Orthorhombic MgCaSTe from first principles

MgCaSTe was derived from MgCdSTe (Amm2; itself made from CdTe by substitution) by replacing Cd by Ca.

Method
Structure relaxed by PBEsol in the program VASP. Also run on that structure: the hybrid HSE06 (VASP) and rVV10+SOC (VASP). Relaxed separately: MS-B86bl (VASP).

Computing times, on virtual CPUs of a shared Intel Xeon server
Method | k-points | One run
PBEsol (VASP) | 6×9×9 | not given
rVV10+SOC (VASP) | 6×9×9 | not given
MS-B86bl (VASP) | 6×9×9 | not given
r2SCAN (GPAW) | 6×9×9 | 3.2 min on 4 CPUs
HSE06 (VASP) | 6×8×8 | not given
One run is the wall time to compute the 4-atom cell from scratch, at fixed geometry with those k-points, plus any analysis of its bands, orbitals and charges, which differs between methods. HSE06 (VASP) takes its exact exchange from every second k-point along each axis.

A machine-learned potential finds that this structure, once disturbed, distorts and gains at least 56 meV per atom. The formation energy's elemental references include the S8 molecule. MS-B86bl is a meta-GGA “made simple”, meant for molecules on metals. MS-B86bl typically makes a semiconductor's gap 0.8 eV too narrow.

Properties
Property | Method and value
Band gap (eV) | PBEsol gives 1.18, HSE06 gives 2.03, rVV10+SOC gives 0.98, MS-B86bl gives 1.75
Formation energy (eV/atom) | PBEsol gives −1.371
Volume per atom (Å³) | PBEsol gives 25.88, MS-B86bl gives 27.91
Harmonic-mean electron mass (m_e) | PBEsol gives 0.205, MS-B86bl gives 0.249
Harmonic-mean hole mass (m_e) | PBEsol gives 0.32, MS-B86bl gives 0.40

In PBEsol the gap is direct; the valence edge is mainly Te p and S p; the conduction edge is mainly Mg s and S s. The machine-learned potential SevenNet-0 has no result, as it relaxes the parent to another structure.

Structure
The crystal is orthorhombic (Amm2). Its primitive cell in POSCAR format:
MgCaSTe
1.0
5.5169 0 0
0 2.995 3.1329
0 -2.995 3.1329
Mg S Ca Te
1 1 1 1
Direct
0.5 0.6685 0.6685
0.5 0.277 0.277
0 0.2745 0.2745
0 0.78 0.78

Ca has 2 S at 2.76 and 4 Te at 3.00 to 3.17 Å; Mg has 3 S at 2.45 to 3.07 and 2 Te at 2.85 Å.